Computed properties of CaBeF4 (I41/a)

This crystal was built from CaZnF4 (I41/a) by replacing Zn by Be.

How was it computed?
r2SCAN: meta-GGA DFT (our DFT code), gave the structure
HSE06: hybrid DFT (our DFT code), at the r2SCAN geometry
PBEsol: plane-wave DFT (our DFT code), relaxed for itself
SevenNet-0: machine-learned potential, relaxed for itself

Computing times, on virtual CPUs of a shared AMD EPYC server
Method | k-points | One run
r2SCAN (our DFT code) | 7×7×7 | 48 s on 1 CPU
PBEsol (our DFT code) | 7×7×7 | 28 s on 1 CPU
r2SCAN (our DFT code, second run) | 7×7×7 | 35 s on 1 CPU
DSH (VASP) | 4×4×4 | not given
HSE06 (our DFT code) | 3×3×3 | 25 s on 1 CPU
HSE06+BSE (VASP) | 5×5×5 | not given
SevenNet-0 | n/a | under 1 s on 1 CPU
One run is the wall time to compute the 12-atom cell from scratch, at fixed geometry with those k-points, plus any analysis of its bands, orbitals and charges, which differs between methods. One run of DSH (VASP) leaves out the run for its permittivity. Semilocal runs correct the energies, forces and stresses of HSE06 (our DFT code) for a coarse k-mesh, and a single run's time leaves them out. The time of a method with +BSE in its name includes its semilocal bands and screening, but not the run whose gap it borrows.

The HSE06 k-mesh is coarse, which can put its gap about 0.05 eV off.

Where are the atoms?
{"space_group": "I41/a (No. 88, origin choice 1)", "abc_angstrom": [4.834, 4.834, 11.098], "angles": [90, 90, 90], "sites": [["F", "16f", 0.2552, 0.1256, 0.1757], ["Ca", "4a", 0, 0, 0], ["Be", "4b", 0, 0, 0.5]]}

Ca has 8 F at 2.34 to 2.39 Å; Be has 4 F at 1.56 Å.

What does the calculation predict?
Band gap (eV): r2SCAN gives 9.06, HSE06 gives 10.48, PBEsol gives 8.04
Formation energy (eV/atom): r2SCAN gives −3.894, PBEsol gives −3.613, SevenNet-0 gives −3.577
Volume per atom (Å³): r2SCAN gives 10.81, PBEsol gives 10.78, SevenNet-0 gives 11.23
Mean static permittivity: r2SCAN gives 7.0, PBEsol gives 7.6
Bulk modulus (GPa): PBEsol gives 90, SevenNet-0 gives 78
Harmonic-mean electron mass (m_e): r2SCAN gives 0.570, HSE06 gives 0.559, PBEsol gives 0.561
Mean electronic permittivity: r2SCAN gives 2.14, PBEsol gives 2.25
Shear modulus (GPa): PBEsol gives 42, SevenNet-0 gives 36

In r2SCAN the gap is nearly direct; the valence edge is mainly F p; the conduction edge is mainly Ca s and F s. The hybrid DSH in the program VASP disagrees on the band gap, giving 14.39 eV. Excitons were added by the Bethe-Salpeter equation (HSE06+BSE, in VASP), on PBEsol bands moved rigidly to the gap of HSE06. In tests, such excitons' binding energies lay up to 35% above those of published calculations. The ions are held still. In a polar crystal their screening weakens the real binding, at times severalfold if it is well under 1 eV. The equation's k-mesh and limited bands can put its refractive index 5% off, or 10% near the absorption edge. HSE06's gap is often 1 to 3 eV too narrow in a wide-gap crystal, and about 1 eV in a thin film, which puts the excitons too low by as much, and an index up to 15% too high. In HSE06+BSE, the lowest direct exciton's binding energy is 1.37 eV, the lowest bright exciton's energy is 9.12 eV and the mean refractive index at 589 nm is 1.48. The binding energy counts from the smallest direct gap, and that exciton is bright.

What is known of its stability?
At 0 K, r2SCAN finds no imaginary vibration at the zone centre.